Relaxed structures: BaNbO3

In BaNbO3, one Nb atom in 7 was replaced by Si, Rh or Gd. All runs used one cell of 35 atoms, in which the atoms and the lattice relaxed.

Si substituting for Nb in BaNbO3 (Pm-3m), 1 in 7, relaxed in PBEsol:
{"group": "R-3", "cell": {"a": 15.076, "c": 6.984}, "sites": [["Ba", "3a", 0, 0, 0], ["Ba", "18f", 0.0468, 0.2348, 0.6659], ["Nb", "18f", 0.0465, 0.2364, 0.1703], ["O", "9e", 0, 0.5, 0], ["O", "18f", 0.0219, 0.1101, 0.3469], ["O", "18f", 0.023, 0.6175, 0.3283], ["O", "18f", 0.0713, 0.8587, 0.0002], ["Si", "3b", 0, 0, 0.5]]}

Rh substituting for Nb in BaNbO3 (Pm-3m), 1 in 7, relaxed in PBEsol:
{"group": "R-3", "cell": {"a": 15.186, "c": 7.034}, "sites": [["Ba", "3a", 0, 0, 0], ["Ba", "18f", 0.0467, 0.2339, 0.6651], ["Nb", "18f", 0.0473, 0.2383, 0.1668], ["O", "9e", 0, 0.5, 0], ["O", "18f", 0.0227, 0.6183, 0.3308], ["O", "18f", 0.024, 0.12, 0.3331], ["O", "18f", 0.0715, 0.8568, 0.9997], ["Rh", "3b", 0, 0, 0.5]]}

Gd substituting for Nb in BaNbO3 (Pm-3m), 1 in 7, spin-polarized, relaxed in PBEsol:
{"group": "R-3", "cell": {"a": 15.403, "c": 7.132}, "sites": [["Ba", "3a", 0, 0, 0], ["Ba", "18f", 0.0475, 0.2379, 0.6668], ["Gd", "3b", 0, 0, 0.5], ["Nb", "18f", 0.049, 0.2413, 0.1613], ["O", "9e", 0, 0.5, 0], ["O", "18f", 0.0243, 0.6207, 0.3388], ["O", "18f", 0.0258, 0.1277, 0.3197], ["O", "18f", 0.0715, 0.8543, 0]]}
